Computed properties of Sr2ScRuO6 (Fm-3m)

Sr2ScRuO6 was built from Ba2LaRuO6 (R-3) by replacing La by Sc, then replacing Ba by Sr.

We optimised the atoms and lattice with plane-wave HSE06 in our DFT code, keeping the symmetry. For comparison we relaxed it with r2SCAN (our DFT code) and the machine-learned potential MACE-MPA-0.

Computing times, on virtual CPUs of a shared AMD EPYC server
Method | k-points | One run
HSE06 (our DFT code) | 4×4×4 | 45 s on 2 CPUs
r2SCAN (our DFT code) | 7×7×7 | 37 s on 1 CPU
r2SCAN (our DFT code, second run) | 7×7×7 | 24 s on 1 CPU
rMS-RPBEl (VASP) | 7×7×7 | not given
HSEsol (our DFT code) | 3×3×3 | 39 s on 1 CPU
MACE-MPA-0 | n/a | 1 s on 1 CPU
PBEsol+DMFT (w2dynamics) | 12×12×12 | not given
One run is the wall time to compute the 10-atom cell from scratch, at fixed geometry with those k-points, plus any analysis of its bands, orbitals and charges, which differs between methods. Semilocal runs correct the energies, forces and stresses of HSE06 (our DFT code) and HSEsol (our DFT code) for a coarse k-mesh, and a single run's time leaves them out. DMFT's k-points and times are for primitive cells, which can have fewer atoms, and one run covers its bands and all the iterations of its loop.

A machine-learned potential finds that this structure, once disturbed, distorts and gains at least 10 meV per atom. Bulk Sr2ScRuO6 was computed with parallel spins. At its relaxed geometry under PBEsol, the lower of two antiparallel starts ends about 140 meV per magnetic atom lower, so the moment, gap and stability given are not the ground state's. That test may not hold for HSE06, which finds much larger moments.

The crystal is cubic (Fm-3m). Its primitive cell in fractional coordinates:
a, b, c = 5.632, 5.632, 5.632 Å; α, β, γ = 60°, 60°, 60°
O 0.2584 0.7416 0.7416
O 0.7416 0.2584 0.2584
O 0.7416 0.2584 0.7416
O 0.2584 0.7416 0.2584
O 0.7416 0.7416 0.2584
O 0.2584 0.2584 0.7416
Ru 0.5 0.5 0.5
Sr 0.25 0.25 0.25
Sr 0.75 0.75 0.75
Sc 0 0 0

Property | HSE06 | r2SCAN | MACE-MPA-0
Band gap (eV) | 1.85 | 0.60 | n/a
Formation energy (eV/atom) | −2.580 | −2.763 | −2.613
Spin moment per atom (μB) | 0.30 | 0.30 | n/a
Volume per atom (Å³) | 12.63 | 12.74 | 13.15

All-electron PBEsol in the program FLEUR disagrees on the band gap, giving 0.00 eV. Local-orbital PBEsol in the program CP2K disagrees on the band gap, giving 0.00 eV. Dynamical mean-field theory (PBEsol+DMFT in w2dynamics; U = 4.8 eV and J = 0.62 eV on Ru d; a static U of 8 eV on O p) describes the paramagnet at 600 K. Such results depend on U and J, and a gap is typically 0.6 eV off. The paramagnet is an insulator, whose states are 53% Ru d just below the gap and 73% just above. It has a gap of about 1.1 eV and unscreened d moments of up to 2.3 μB.

At 0 K, HSE06 finds it unstable in this magnetic order.